Crystal record: Mg2Cd4Se3S2Te (Cm)

This crystal was derived from Mg2Cd4Se5Te (Cm; itself made from CdSe by substitution) by replacing 40% of the Se by S in an ordered pattern.

Method
Structure relaxed by HSE06 in the program VASP. Relaxed separately: r2SCAN (VASP) and the machine-learned potential PET-OMAD-S.

Computing times, on virtual CPUs of a shared Intel Xeon server
Method | k-points | One run
HSE06 (VASP) | 3×2×3 | 5.2 min on 12 CPUs
r2SCAN (VASP) | 6×4×6 | 3 min on 12 CPUs
MS0 (VASP) | 6×4×6 | 5 min on 4 CPUs
HSEsol (VASP) | 3×2×3 | 2.9 min on 16 CPUs
PET-OMAD-S | n/a | under 1 s on 1 CPU
One run is the wall time to compute the 12-atom cell from scratch, at fixed geometry with those k-points, plus any analysis of its bands, orbitals and charges, which differs between methods. Semilocal runs correct the energies, forces and stresses of HSE06 (VASP) for a coarse k-mesh, and a single run's time leaves them out.

Spin-orbit coupling is left out of the properties listed below, though the crystal holds Te. The formation energy's elemental references include the S8 molecule. The HSE06 k-mesh is coarse, which can put its gap about 0.1 eV off.

Properties
Property | HSE06 | r2SCAN | PET-OMAD-S
Band gap (eV) | 1.89 | 1.43 | n/a
Formation energy (eV/atom) | −0.918 | −0.947 | −0.750
Volume per atom (Å³) | 27.91 | 27.83 | 27.26
Bulk modulus (GPa) | n/a | n/a | 50

In HSE06 the gap is direct; the valence edge is mainly Te p. Local-orbital PBEsol+D3(BJ) in the program GPAW disagrees on the band gap, giving 0.84 eV. PBEsol in the program VASP disagrees on the band gap, giving 0.88 eV.

Stability
At 0 K, PET-OMAD-S finds no imaginary vibration in a supercell of 24 atoms.

Structure
The crystal is monoclinic (Cm). Its primitive cell in POSCAR format:
Mg2Cd4Se3S2Te
1.0
0 4.2915 0
-2.4765 0 7.0199
8.6433 -2.1457 7.0112
Mg S Se Cd Te
2 2 3 4 1
Direct
0.0016 0.9693 0.0032
0.4993 0.5272 0.9985
0.7925 0.5445 0.5851
0.9607 0.7017 0.9214
0.1238 0.8706 0.2476
0.2904 0.039 0.5809
0.622 0.3861 0.244
0.3278 0.3442 0.6556
0.6718 0.6648 0.3436
0.8365 0.8243 0.6729
0.1627 0.1694 0.3255
0.4609 0.2089 0.9218